Relaxed structures: GaAlP2

In GaAlP2, every P atom was replaced by N or Sb. Each began in the structure of GaAlP2, and the atoms and the lattice relaxed within its symmetry.

GaAlP2 (P-4m2), relaxed in PBE (GPAW):
{"group": "P-4m2", "cell": {"a": 3.911, "c": 11.043}, "sites": [["Al", "2g", 0, 0.5, 0.3757], ["Ga", "2g", 0, 0.5, 0.8743], ["P", "1b", 0.5, 0.5, 0], ["P", "1c", 0.5, 0.5, 0.5], ["P", "2e", 0, 0, 0.2522]]}

GaAlSb2 (P-4m2), relaxed in PBEsol (VASP):
{"group": "P-4m2", "cell": {"a": 4.349, "c": 12.249}, "sites": [["Al", "2g", 0, 0.5, 0.3738], ["Ga", "2g", 0, 0.5, 0.8763], ["Sb", "1b", 0.5, 0.5, 0], ["Sb", "1c", 0.5, 0.5, 0.5], ["Sb", "2e", 0, 0, 0.248]]}

GaAlSb2 (P-4m2), relaxed in PBE (GPAW):
{"group": "P-4m2", "cell": {"a": 4.4, "c": 12.392}, "sites": [["Al", "2g", 0, 0.5, 0.3747], ["Ga", "2g", 0, 0.5, 0.8754], ["Sb", "1b", 0.5, 0.5, 0], ["Sb", "1c", 0.5, 0.5, 0.5], ["Sb", "2e", 0, 0, 0.2497]]}
